Relaxed structures: HfWTi2O8

In HfWTi2O8, one Ti atom in 4 (site 1 of 2) was replaced by V, In or Bi. All runs used one cell of 24 atoms, in which the atoms and the lattice relaxed.

V substituting for Ti (site 1 of 2) in HfWTi2O8 (Pmm2), 1 in 4, spin-polarized, relaxed in PBEsol:
24
Lattice="-6.1925 -3.9234 -0.0003 6.1923 -3.9231 0.0003 -0.0006 -3.9232 8.9066" pbc="T T T"
O 3.093 -5.886 0.618
O -3.099 -5.886 0.676
Hf -3.1 -3.924 1.134
Hf 3.094 -3.926 1.134
O -1.518 -7.871 2.297
O 1.512 -7.825 2.297
O -1.52 -3.904 2.297
O 1.514 -3.945 2.297
W -0.003 -7.848 3.341
W -0.003 -3.925 3.338
O -0.02 -5.885 3.722
O 0.014 -1.964 3.722
O -0.003 -7.848 5.254
O -0.003 -3.925 5.251
Ti 0.023 -9.81 5.746
Ti -0.029 -5.886 5.746
O 1.522 -9.81 6.715
O -1.528 -5.886 6.715
O 1.524 -5.886 6.653
O 4.661 -5.887 6.654
V -3.1 -5.886 7.602
Ti 3.093 -5.886 7.586
O -3.1 -7.895 8.006
O 3.093 -7.801 8.006

In substituting for Ti (site 1 of 2) in HfWTi2O8 (Pmm2), 1 in 4, relaxed in PBEsol:
24
Lattice="-6.3445 -3.9366 0.0513 6.3461 -3.9392 -0.0675 -0.0856 -3.9191 8.6716" pbc="T T T"
O -3.295 -5.904 0.757
O 3.132 -5.905 0.762
Hf -3.202 -3.936 1.247
Hf 3.132 -3.937 1.191
O 1.505 -7.94 2.287
O 1.52 -3.874 2.335
O -1.622 -7.895 2.395
O -1.631 -3.918 2.428
O 0.01 -5.907 3.244
W -0.018 -7.844 3.3
W -0.023 -3.959 3.33
O -0.043 -1.956 3.63
O 0.102 -7.927 5.179
O 0.103 -3.835 5.213
Ti -0.024 -5.877 5.308
Ti -0.135 -9.824 5.698
O -1.654 -5.879 5.947
O 4.548 -5.883 6.306
O 1.55 -5.881 6.374
O 1.131 -9.814 6.875
In -3.199 -5.88 7.283
Ti 3.04 -5.883 7.342
O 3.201 -7.77 7.826
O -3.132 -7.933 7.884

Bi substituting for Ti (site 1 of 2) in HfWTi2O8 (Pmm2), 1 in 4, relaxed in PBEsol:
24
Lattice="-6.6506 -3.9832 -0.0004 6.6476 -3.9782 0.0004 -0.0019 -3.9807 8.2126" pbc="T T T"
O 3.314 -5.97 0.625
O -3.336 -5.972 0.783
Hf -3.314 -3.976 1.18
Hf 3.293 -3.985 1.18
O -1.649 -7.985 2.17
O 1.625 -7.938 2.17
O -1.667 -3.97 2.284
O 1.646 -3.992 2.284
W -0.012 -7.961 3.03
W -0.01 -3.981 3.118
O -0.04 -6.002 3.159
O 0.019 -1.959 3.159
O -0.012 -7.961 4.891
O -0.01 -3.981 5.065
Ti -0.176 -10.001 5.233
Ti 0.152 -5.922 5.233
O 1.85 -5.966 5.887
O 4.777 -5.973 5.887
O 1.067 -9.901 6.429
O -1.091 -6.021 6.429
Bi -3.336 -5.972 6.605
Ti 3.313 -5.97 6.928
O -3.322 -8.086 7.385
O 3.298 -7.837 7.385
